Crystal record: Mg3Y3RhPd2 (P-62m)

The starting structure is a calculated one from the Open Quantum Materials Database.

r2SCAN: meta-GGA DFT (our DFT code), gave the structure
HSE06: hybrid DFT (our DFT code), at the r2SCAN geometry
PBEsol: plane-wave DFT (our DFT code), relaxed for itself
SevenNet-l3i5: machine-learned potential, relaxed for itself

Computing times, on virtual CPUs of a shared AMD EPYC server
Method | k-points | One run
r2SCAN (our DFT code) | 6×6×9 | 67 s on 2 CPUs
r2SCAN (VASP) | 6×6×9 | not given
PBEsol (our DFT code) | 6×6×9 | 65 s on 1 CPU
r2SCAN+D3(BJ)-ATM (our DFT code) | 6×6×9 | 76 s on 1 CPU
HSE06 (our DFT code) | 6×6×9 | 88 s on 8 CPUs
SevenNet-l3i5 | n/a | under 1 s on 1 CPU
PBEsol+DMFT (w2dynamics) | 8×6×6 | not given
One run is the wall time to compute the 9-atom cell from scratch, at fixed geometry with those k-points, plus any analysis of its bands, orbitals and charges, which differs between methods. DMFT's k-points and times are for primitive cells, which can have fewer atoms, and one run covers its bands and all the iterations of its loop.

HSE06 tends to make a metal's bands too wide and its moments too large, so a GGA is often nearer to measurement. The density of states is a broadened average over interpolated bands, and can be 20% or more from the value at the Fermi level itself. The k-mesh alone can make changes of about 3% in the density of states, so its trend here is hardly resolved.

{"space_group": "P-62m (No. 189)", "abc_angstrom": [7.387, 7.387, 4.069], "angles": [90, 90, 120], "sites": [["Mg", "3g", 0, 0.2408, 0.5], ["Y", "3f", 0, 0.5935, 0], ["Rh", "1a", 0, 0, 0], ["Pd", "2d", 0.3333, 0.6667, 0.5]]}

At 0 K, PBEsol finds no imaginary vibration at the zone centre.

Property | r2SCAN | HSE06 | PBEsol | SevenNet-l3i5
Formation energy (eV/atom) | −0.684 | n/a | −0.639 | −0.684
Volume per atom (Å³) | 21.37 | n/a | 20.79 | 21.72
Bulk modulus (GPa) | n/a | n/a | 80 | 73
Density of states at E_F (states/eV per atom) | 0.69 | 0.58 | 0.71 | n/a
Shear modulus (GPa) | n/a | n/a | 26 | 18
Debye temperature from elasticity (K) | n/a | n/a | 259 | 217
Highest phonon at Γ (cm⁻¹) | n/a | n/a | 294 | 239

It has no band gap in r2SCAN. It has none in HSE06 either. Dynamical mean-field theory (PBEsol+DMFT in w2dynamics; U = 4.5 eV and J = 0.67 eV on Rh d) describes the paramagnet at 600 K. Such results depend on U and J. The paramagnet is a Fermi liquid. It has a mass enhancement of 1.0 and no large unscreened d moment.